Co3PdNi8 (C2/m)

This crystal was modelled from CoNi2 (I4/mmm) by replacing 25% of the Co by Pd in an ordered pattern.

Method
The DFT code relaxed the cell in r2SCAN, with the DFT code's soft PAW datasets, plane waves to 500 eV, Gaussian smearing of 0.1 eV. A copy was also relaxed with PBEsol and the machine-learned potential PET-OMat-S.

Computing times, on virtual CPUs of a shared AMD EPYC server
Method | k-points | One run
r2SCAN | 7×7×6 | 2.7 min on 2 CPUs
PBEsol | 7×7×6 | 2 min on 2 CPUs
HSE06 | 7×7×6 | 3.3 min on 16 CPUs
PET-OMat-S | n/a | under 1 s on 1 CPU
PBEsol+DMFT (w2dynamics) | 8×8×6 | not given
One run is the wall time to compute the 12-atom cell from scratch, at fixed geometry with those k-points, plus any analysis of its bands, orbitals and charges, which differs between methods. DMFT's k-points and times are for primitive cells, which can have fewer atoms, and one run covers its bands and all the iterations of its loop.

r2SCAN tends to overstate a metal's moments. The density of states is a broadened average over interpolated bands, and can be 20% or more from the value at the Fermi level itself. The spins were started parallel, and another order may lie lower.

Structure
Monoclinic, C2/m (No. 12), with a = 7.059 Å, b = 7.036 Å, c = 5.598 Å, β = 108.4°
Pd 2a (0, 0, 0)
Co 4e (1/4, 1/4, 0), 2b (0, 1/2, 0)
Ni 4i (0.339, 0, 0.337), 8j (0.084, 0.254, 0.336), 4i (0.169, 0, 0.661)

Properties
Property | r2SCAN | PBEsol | PET-OMat-S
Formation energy (eV/atom) | 0.018 | 0.025 | 0.021
Spin moment per atom (μB) | 1.00 | 0.87 | n/a
Volume per atom (Å³) | 11.00 | 10.79 | 11.22
Bulk modulus (GPa) | n/a | 229 | 189
Density of states within 0.4 eV of E_F (states/eV per atom) | 0.99 | 1.27 | n/a
Shear modulus (GPa) | n/a | 112 | 92
Debye temperature from elasticity (K) | n/a | 512 | 466

It has no band gap in r2SCAN, and the states at the Fermi level are mainly Ni d and Co d. Dynamical mean-field theory (PBEsol+DMFT in w2dynamics; U = 7.3 eV and J = 0.88 eV on Co d; U = 8.5 eV and J = 0.93 eV on Ni d; U = 5.1 eV and J = 0.7 eV on Pd d) describes the paramagnet at 600 K. Such results depend on U and J. The paramagnet is a metal whose quasiparticles are damped, so its mass enhancement is rough. It has a mass enhancement of 2.9 and unscreened d moments of up to 1.4 μB.

Stability
At 0 K, r2SCAN finds no imaginary vibration at the zone centre. Its r2SCAN energy of mixing from CoNi2 and PdNi2 in the I4/mmm structure is +25 meV/atom.